Crystal record: ZrVN2 (P-3m1)

ZrVN2 was modelled from ZrMoN2 (P-3m1; itself made from MoN by substitution) by replacing Mo by V.

How was it computed?
Structure relaxed by PBEsol in a DFT program. Also run on that structure: the hybrid HSE06. Relaxed separately: the machine-learned potential SevenNet-l3i5 and r2SCAN.

Computing times, on virtual CPUs of a shared Intel Xeon (Granite Rapids) server
Method | k-points | One run
PBEsol | 14×14×6 | 62 s on 1 CPU
r2SCAN | 14×14×6 | 84 s on 1 CPU
HSE06 | 8×8×3 | 3.3 min on 1 CPU
SevenNet-l3i5 | n/a | under 1 s on 1 CPU
One run is the wall time to compute the 4-atom cell from scratch, at fixed geometry with those k-points, plus any analysis of its bands, orbitals and charges, which differs between methods.

The density of states is a broadened average over interpolated bands, and can be 20% or more from the value at the Fermi level itself. The Fermi velocity is from interpolated bands, which at times puts it 10 to 20% too low. The spins were started parallel, and another order may lie lower.

What does the calculation predict?
Property | Method and value
Formation energy (eV/atom) | PBEsol gives −1.235, SevenNet-l3i5 gives −1.107
Spin moment per atom (μB) | PBEsol gives 0.05, HSE06 gives 0.39, r2SCAN gives 0.38
Volume per atom (Å³) | PBEsol gives 10.28, SevenNet-l3i5 gives 10.82
Bulk modulus (GPa) | PBEsol gives 267, SevenNet-l3i5 gives 304
Density of states at E_F (states/eV per atom) | PBEsol gives 0.70, r2SCAN gives 0.40
Shear modulus (GPa) | PBEsol gives 166, SevenNet-l3i5 gives 100
Debye temperature from elasticity (K) | PBEsol gives 745, SevenNet-l3i5 gives 593
Highest phonon at Γ (cm⁻¹) | PBEsol gives 575, SevenNet-l3i5 gives 544
Mean Fermi velocity (10⁵ m/s) | PBEsol gives 3.1, r2SCAN gives 3.5

It has no band gap in PBEsol, and the states at the Fermi level are mainly V d and Zr d.

What is known of its stability?
At 0 K, PBEsol finds no imaginary vibration at the zone centre, though SevenNet-l3i5 finds it unstable, with imaginary vibration in a supercell of 32 atoms (down to 38i cm⁻¹).

Where are the atoms?
The crystal is trigonal (P-3m1). Its primitive cell in POSCAR format:
ZrVN2
1.0
2.9366 0 0
-1.4683 2.5432 0
0 0 5.5081
N Zr V
2 1 1
Direct
0.6667 0.3333 0.2199
0.3333 0.6667 0.7801
0 0 0.5
0 0 0